Relaxed structures: VMo4

Films of VMo4 with (010) faces were cut to different thicknesses. Each has the bulk's composition, and bare surfaces. Indices refer to the conventional cell of the ordered crystal (Fmmm). On the cubic axes of the simpler crystal in which V and Mo aren't told apart, (010) is of the type {110}. The in-plane lattice was held at the bulk's, and all atoms relaxed.

The (010) surface of VMo4 (Fmmm), 4.4 Å film, relaxed in PBE (VASP):
10
Lattice="3.1355 0 0 -1.5678 10.9823 0 0 0 15.2234" pbc="T T F"
V 1.568 0 6.531
Mo 0 2.018 6.573
Mo 1.568 8.964 6.573
Mo 1.568 4.303 6.652
Mo 0 6.679 6.652
Mo 0 4.303 8.572
Mo 1.568 6.679 8.572
V 0 0 8.693
Mo 1.568 2.018 8.65
Mo 0 8.964 8.65

The (010) surface of VMo4 (Fmmm), 6.7 Å film, relaxed in PBE (VASP):
15
Lattice="3.1355 0 0 -1.5678 10.9823 0 0 0 17.4468" pbc="T T F"
Mo 0 2.118 6.541
Mo 1.568 8.864 6.541
V 1.568 0 6.612
Mo 1.568 4.359 6.577
Mo 0 6.624 6.577
V 0 0 8.723
Mo 1.568 2.12 8.723
Mo 0 4.352 8.723
Mo 1.568 6.631 8.723
Mo 0 8.862 8.723
V 1.568 0 10.835
Mo 0 2.118 10.905
Mo 1.568 4.359 10.87
Mo 0 6.624 10.87
Mo 1.568 8.864 10.905

The (010) surface of VMo4 (Fmmm), 8.9 Å film, relaxed in PBE (VASP):
20
Lattice="3.1355 0 0 -1.5678 10.9823 0 0 0 19.6702" pbc="T T F"
Mo 0 2.099 6.548
Mo 1.568 8.884 6.548
V 1.568 0 6.634
Mo 1.568 4.342 6.582
Mo 0 6.64 6.582
V 0 0 8.735
Mo 1.568 2.129 8.717
Mo 0 4.362 8.701
Mo 1.568 6.621 8.701
Mo 0 8.853 8.717
V 1.568 0 10.935
Mo 0 2.129 10.954
Mo 1.568 4.362 10.969
Mo 0 6.621 10.969
Mo 1.568 8.853 10.954
V 0 0 13.036
Mo 1.568 2.099 13.122
Mo 0 4.342 13.088
Mo 1.568 6.64 13.088
Mo 0 8.884 13.122
